Relaxed structures: MgLaAu4Zn2

One point defect at a time was put into MgLaAu4Zn2: Mg vacancy; La vacancy. The perfect cell has 32 atoms. Its lattice was held, and the atoms relaxed.

A neutral Mg vacancy in MgLaAu4Zn2 (R-3m), 32-atom cell, relaxed in r2SCAN:
{"group": "R-3m", "cell": {"a": 8.962, "c": 26.954}, "sites": [["Au", "6c", 0, 0, 0.127], ["Au", "6c", 0, 0, 0.4094], ["Au", "18h", 0.0039, 0.5019, 0.3986], ["Au", "18h", 0.0086, 0.5043, 0.1331], ["La", "3a", 0, 0, 0], ["La", "9e", 0, 0.5, 0], ["Mg", "9d", 0, 0.5, 0.5], ["Zn", "6c", 0, 0, 0.2359], ["Zn", "18h", 0.0001, 0.5001, 0.7633]]}

A neutral Mg vacancy in MgLaAu4Zn2 (R-3m), 32-atom cell, relaxed in PBEsol:
{"group": "R-3m", "cell": {"a": 8.919, "c": 26.486}, "sites": [["Au", "6c", 0, 0, 0.0897], ["Au", "6c", 0, 0, 0.3733], ["Au", "18h", 0.0041, 0.5021, 0.8981], ["Au", "18h", 0.0101, 0.505, 0.6327], ["La", "3b", 0, 0, 0.5], ["La", "9d", 0, 0.5, 0.5], ["Mg", "9e", 0, 0.5, 0], ["Zn", "6c", 0, 0, 0.2642], ["Zn", "18h", 0.001, 0.5005, 0.2617]]}

A neutral La vacancy in MgLaAu4Zn2 (R-3m), 32-atom cell, relaxed in r2SCAN:
{"group": "R-3m", "cell": {"a": 8.962, "c": 26.954}, "sites": [["Au", "6c", 0, 0, 0.1235], ["Au", "6c", 0, 0, 0.399], ["Au", "18h", 0.0011, 0.5006, 0.5999], ["Au", "18h", 0.0017, 0.5008, 0.1272], ["La", "9e", 0, 0.5, 0], ["Mg", "3b", 0, 0, 0.5], ["Mg", "9d", 0, 0.5, 0.5], ["Zn", "6c", 0, 0, 0.2437], ["Zn", "18h", 0.0023, 0.5012, 0.7625]]}

A neutral La vacancy in MgLaAu4Zn2 (R-3m), 32-atom cell, relaxed in PBEsol:
{"group": "R-3m", "cell": {"a": 8.919, "c": 26.486}, "sites": [["Au", "6c", 0, 0, 0.1232], ["Au", "6c", 0, 0, 0.3985], ["Au", "18h", 0.0009, 0.5005, 0.1266], ["Au", "18h", 0.003, 0.5015, 0.601], ["La", "9e", 0, 0.5, 0], ["Mg", "3b", 0, 0, 0.5], ["Mg", "9d", 0, 0.5, 0.5], ["Zn", "6c", 0, 0, 0.244], ["Zn", "18h", 0.0017, 0.5009, 0.7615]]}
